Cd2ICl5 (C2)

Cd2ICl5 was built from CdI3 (C2) by replacing 83.3% of the I by Cl in an ordered pattern.

PBEsol: plane-wave DFT (our DFT code), gave the structure
HSE06: hybrid DFT (our DFT code), relaxed for itself

Computing times, on virtual CPUs of a shared AMD EPYC server
Method | k-points | One run
PBEsol (our DFT code) | 5×5×3 | 56 s on 1 CPU
HSE06 (our DFT code) | 3×3×2 | 1.9 min on 1 CPU
One run is the wall time to compute the 8-atom cell from scratch, at fixed geometry with those k-points, plus any analysis of its bands, orbitals and charges, which differs between methods. Semilocal runs correct the energies, forces and stresses of HSE06 (our DFT code) for a coarse k-mesh, and a single run's time leaves them out.

Spin-orbit coupling is left out of the properties listed below, though the crystal holds I. The formation energy's elemental references include the I2 molecule. The HSE06 k-mesh is coarse, which can put its gap about 0.05 eV off.

data_Cd2ICl5
_symmetry_space_group_name_H-M 'C2'
_symmetry_Int_Tables_number 5
_cell_length_a 11.731
_cell_length_b 6.065
_cell_length_c 9.065
_cell_angle_alpha 90
_cell_angle_beta 119.7
_cell_angle_gamma 90
loop_
_atom_site_label
_atom_site_fract_x
_atom_site_fract_y
_atom_site_fract_z
Cd1 0.1928 0.9977 0.0924
Cl1 0 0.7554 0
I1 0 0.7228 0.5
Cl2 0.1224 0.2533 0.8496
Cl3 0.2484 0.2242 0.3464

Property | Method and value
Band gap (eV) | PBEsol gives 2.33, HSE06 gives 3.58
Formation energy (eV/atom) | PBEsol gives −0.875, HSE06 gives −0.944
Volume per atom (Å³) | PBEsol gives 35.01, HSE06 gives 40.33
Bulk modulus (GPa) | HSE06 gives 2

In PBEsol the gap is indirect; the valence edge is mainly I p and Cl p; the conduction edge is mainly I p and Cl p. Local-orbital LDA in the program CP2K has no result, as its relaxation didn't settle in 14 steps. r2SCAN in the program VASP has no result, as it relaxes the crystal to another structure.

At 0 K, PBEsol finds almost no stiffness against one strain, though PBEsol in the program VASP finds no imaginary vibration at the zone centre. Its PBEsol energy of mixing from CdI3 and CdCl3 in the C2 structure is −90 meV/atom.